Relaxed structures: SiO2

Hydrostatic pressure was applied to SiO2. The atoms and the lattice relaxed at each pressure.

SiO2 (I-42d), at 2 GPa, relaxed in PBEsol (VASP):
{"group": "I-42d", "cell": {"a": 4.804, "c": 7.303}, "sites": [["O", "8d", 0.1233, 0.25, 0.125], ["Si", "4a", 0, 0, 0]]}

SiO2 (I-42d), at 4 GPa, relaxed in PBEsol (VASP):
{"group": "I-42d", "cell": {"a": 4.639, "c": 7.295}, "sites": [["O", "8d", 0.1444, 0.25, 0.125], ["Si", "4a", 0, 0, 0]]}

SiO2 (I-42d), at 8 GPa, relaxed in PBEsol (VASP):
{"group": "I-42d", "cell": {"a": 4.356, "c": 7.396}, "sites": [["O", "8d", 0.175, 0.25, 0.125], ["Si", "4a", 0, 0, 0]]}

SiO2 (I-42d), at 8 GPa, relaxed in LDA (GPAW):
{"group": "I-42d", "cell": {"a": 4.225, "c": 7.497}, "sites": [["O", "8d", 0.1874, 0.25, 0.125], ["Si", "4a", 0, 0, 0]]}

SiO2 (I-42d), at 8 GPa, relaxed in r2SCAN (VASP):
{"group": "I-42d", "cell": {"a": 4.368, "c": 7.376}, "sites": [["O", "8d", 0.1695, 0.25, 0.125], ["Si", "4a", 0, 0, 0]]}
